Relaxed structures: MgPtPd2

In MgPtPd2, every Pt atom was replaced by Ni, Cu, Ru or Au. Each began in the structure of MgPtPd2, and the atoms and the lattice relaxed within its symmetry.

MgPtPd2 (P4/mmm), relaxed in rVV10 (VASP):
{"group": "P4/mmm", "cell": {"a": 4.015, "c": 3.971}, "sites": [["Mg", "1a", 0, 0, 0], ["Pd", "2e", 0, 0.5, 0.5], ["Pt", "1c", 0.5, 0.5, 0]]}

MgPtPd2 (P4/mmm), relaxed in MS1 (VASP):
{"group": "P4/mmm", "cell": {"a": 3.924, "c": 3.855}, "sites": [["Mg", "1a", 0, 0, 0], ["Pd", "2e", 0, 0.5, 0.5], ["Pt", "1c", 0.5, 0.5, 0]]}

MgNiPd2 (P4/mmm), relaxed in PBEsol (our DFT code):
{"group": "P4/mmm", "cell": {"a": 4.294, "c": 2.975}, "sites": [["Mg", "1a", 0, 0, 0], ["Ni", "1c", 0.5, 0.5, 0], ["Pd", "2e", 0, 0.5, 0.5]]}

MgNiPd2 (P4/mmm), relaxed in rVV10 (VASP):
{"group": "P4/mmm", "cell": {"a": 4.376, "c": 3.057}, "sites": [["Mg", "1a", 0, 0, 0], ["Ni", "1c", 0.5, 0.5, 0], ["Pd", "2e", 0, 0.5, 0.5]]}

MgNiPd2 (P4/mmm), relaxed in MS1 (VASP):
{"group": "P4/mmm", "cell": {"a": 4.273, "c": 3.017}, "sites": [["Mg", "1a", 0, 0, 0], ["Ni", "1c", 0.5, 0.5, 0], ["Pd", "2e", 0, 0.5, 0.5]]}

MgNiPd2 (P4/mmm), relaxed in HSE06 (our DFT code):
{"group": "P4/mmm", "cell": {"a": 4.28, "c": 3.056}, "sites": [["Mg", "1a", 0, 0, 0], ["Ni", "1c", 0.5, 0.5, 0], ["Pd", "2e", 0, 0.5, 0.5]]}

MgCuPd2 (P4/mmm), relaxed in rVV10 (VASP):
{"group": "P4/mmm", "cell": {"a": 4.26, "c": 3.301}, "sites": [["Cu", "1c", 0.5, 0.5, 0], ["Mg", "1a", 0, 0, 0], ["Pd", "2e", 0, 0.5, 0.5]]}

MgCuPd2 (P4/mmm), relaxed in MS1 (VASP):
{"group": "P4/mmm", "cell": {"a": 4.184, "c": 3.215}, "sites": [["Cu", "1c", 0.5, 0.5, 0], ["Mg", "1a", 0, 0, 0], ["Pd", "2e", 0, 0.5, 0.5]]}

MgCuPd2 (P4/mmm), relaxed in HSE06 (our DFT code):
{"group": "P4/mmm", "cell": {"a": 4.299, "c": 3.121}, "sites": [["Cu", "1c", 0.5, 0.5, 0], ["Mg", "1a", 0, 0, 0], ["Pd", "2e", 0, 0.5, 0.5]]}

MgRuPd2 (P4/mmm), relaxed in PBEsol (our DFT code):
{"group": "P4/mmm", "cell": {"a": 3.903, "c": 3.831}, "sites": [["Mg", "1a", 0, 0, 0], ["Pd", "2e", 0, 0.5, 0.5], ["Ru", "1c", 0.5, 0.5, 0]]}

MgRuPd2 (P4/mmm), relaxed in rVV10 (VASP):
{"group": "P4/mmm", "cell": {"a": 3.987, "c": 3.922}, "sites": [["Mg", "1a", 0, 0, 0], ["Pd", "2e", 0, 0.5, 0.5], ["Ru", "1c", 0.5, 0.5, 0]]}

MgRuPd2 (P4/mmm), relaxed in MS1 (VASP):
{"group": "P4/mmm", "cell": {"a": 3.842, "c": 3.964}, "sites": [["Mg", "1a", 0, 0, 0], ["Pd", "2e", 0, 0.5, 0.5], ["Ru", "1c", 0.5, 0.5, 0]]}

MgRuPd2 (P4/mmm), relaxed in HSE06 (our DFT code):
{"group": "P4/mmm", "cell": {"a": 3.878, "c": 3.921}, "sites": [["Mg", "1a", 0, 0, 0], ["Pd", "2e", 0, 0.5, 0.5], ["Ru", "1c", 0.5, 0.5, 0]]}

MgAuPd2 (P4/mmm), relaxed in PBEsol (our DFT code):
{"group": "P4/mmm", "cell": {"a": 4.007, "c": 3.858}, "sites": [["Au", "1c", 0.5, 0.5, 0], ["Mg", "1a", 0, 0, 0], ["Pd", "2e", 0, 0.5, 0.5]]}

MgAuPd2 (P4/mmm), relaxed in rVV10 (VASP):
{"group": "P4/mmm", "cell": {"a": 4.118, "c": 3.931}, "sites": [["Au", "1c", 0.5, 0.5, 0], ["Mg", "1a", 0, 0, 0], ["Pd", "2e", 0, 0.5, 0.5]]}

MgAuPd2 (P4/mmm), relaxed in MS1 (VASP):
{"group": "P4/mmm", "cell": {"a": 3.988, "c": 3.886}, "sites": [["Au", "1c", 0.5, 0.5, 0], ["Mg", "1a", 0, 0, 0], ["Pd", "2e", 0, 0.5, 0.5]]}

MgAuPd2 (P4/mmm), relaxed in HSE06 (our DFT code):
{"group": "P4/mmm", "cell": {"a": 4.119, "c": 3.756}, "sites": [["Au", "1c", 0.5, 0.5, 0], ["Mg", "1a", 0, 0, 0], ["Pd", "2e", 0, 0.5, 0.5]]}

MgCuPd2 (P4/mmm), held on the lattice of MgPtPd2, relaxed in r2SCAN (our DFT code):
{"group": "P4/mmm", "cell": {"a": 3.952, "c": 3.889}, "sites": [["Cu", "1c", 0.5, 0.5, 0], ["Mg", "1a", 0, 0, 0], ["Pd", "2e", 0, 0.5, 0.5]]}

MgCuPd2 (P4/mmm), held on the lattice of MgPtPd2, relaxed in PBEsol (our DFT code):
{"group": "P4/mmm", "cell": {"a": 3.925, "c": 3.869}, "sites": [["Cu", "1c", 0.5, 0.5, 0], ["Mg", "1a", 0, 0, 0], ["Pd", "2e", 0, 0.5, 0.5]]}

MgCuPd2 (P4/mmm), held on the lattice of MgPtPd2, relaxed in rVV10 (VASP):
{"group": "P4/mmm", "cell": {"a": 4.015, "c": 3.971}, "sites": [["Cu", "1c", 0.5, 0.5, 0], ["Mg", "1a", 0, 0, 0], ["Pd", "2e", 0, 0.5, 0.5]]}

MgCuPd2 (P4/mmm), held on the lattice of MgPtPd2, relaxed in MS1 (VASP):
{"group": "P4/mmm", "cell": {"a": 3.924, "c": 3.855}, "sites": [["Cu", "1c", 0.5, 0.5, 0], ["Mg", "1a", 0, 0, 0], ["Pd", "2e", 0, 0.5, 0.5]]}

MgCuPd2 (P4/mmm), held on the lattice of MgPtPd2, relaxed in HSE06 (our DFT code):
{"group": "P4/mmm", "cell": {"a": 3.99, "c": 3.822}, "sites": [["Cu", "1c", 0.5, 0.5, 0], ["Mg", "1a", 0, 0, 0], ["Pd", "2e", 0, 0.5, 0.5]]}
